Relaxed structures: Na2HCl

Films of Na2HCl with (11-20) faces were cut to different thicknesses. Each has the bulk's composition, and bare surfaces. Indices refer to the conventional cell of the ordered crystal (R-3m). On the cubic axes of the simpler crystal in which H and Cl aren't told apart, (11-20) is of the type {110}. The in-plane lattice was held at the bulk's, and all atoms relaxed.

Na2HCl (R-3m), relaxed in PBEsol (GPAW):
{"group": "R-3m", "cell": {"a": 3.712, "c": 18.255}, "sites": [["Cl", "3a", 0, 0, 0], ["H", "3b", 0, 0, 0.5], ["Na", "6c", 0, 0, 0.2404]]}

The (11-20) surface of Na2HCl (R-3m), 3.7 Å film, relaxed in PBEsol (GPAW):
8
Lattice="6.4516 0.0003 0 -2.1356 6.0637 0 0 0 14.8609" pbc="T T F"
Cl -1.068 3.032 6.229
Na 1.256 1.428 6.785
Na 3.06 4.636 6.785
H 3.226 0 6.962
H 2.158 3.032 7.899
Na 4.128 1.605 8.076
Na 0.188 4.459 8.076
Cl 0 0 8.632

The (11-20) surface of Na2HCl (R-3m), 5.6 Å film, relaxed in PBEsol (GPAW):
12
Lattice="6.4516 0.0003 0 -2.1356 6.0637 0 0 0 16.7219" pbc="T T F"
Cl -1.068 3.032 6.317
Na 1.394 1.448 6.637
Na 2.922 4.616 6.637
H 3.226 0 6.805
Cl 0 0 8.361
Na 4.214 1.548 8.361
H 2.158 3.032 8.361
Na 0.102 4.516 8.361
H 3.226 0 9.917
Na 1.394 1.448 10.085
Na 2.922 4.616 10.085
Cl -1.068 3.032 10.405

The (11-20) surface of Na2HCl (R-3m), 7.4 Å film, relaxed in PBEsol (GPAW):
16
Lattice="6.4516 0.0003 0 -2.1356 6.0637 0 0 0 18.5828" pbc="T T F"
Cl -1.068 3.032 6.17
Na 1.316 1.477 6.654
Na 3 4.587 6.654
H 3.226 0 6.876
H 2.158 3.032 8.066
Na 4.167 1.583 8.151
Na 0.149 4.481 8.151
Cl 0 0 8.424
Cl -1.068 3.032 10.158
Na 1.217 1.449 10.432
Na 3.099 4.615 10.432
H 3.226 0 10.517
H 2.158 3.032 11.707
Na 4.068 1.555 11.929
Na 0.248 4.508 11.929
Cl 0 0 12.413
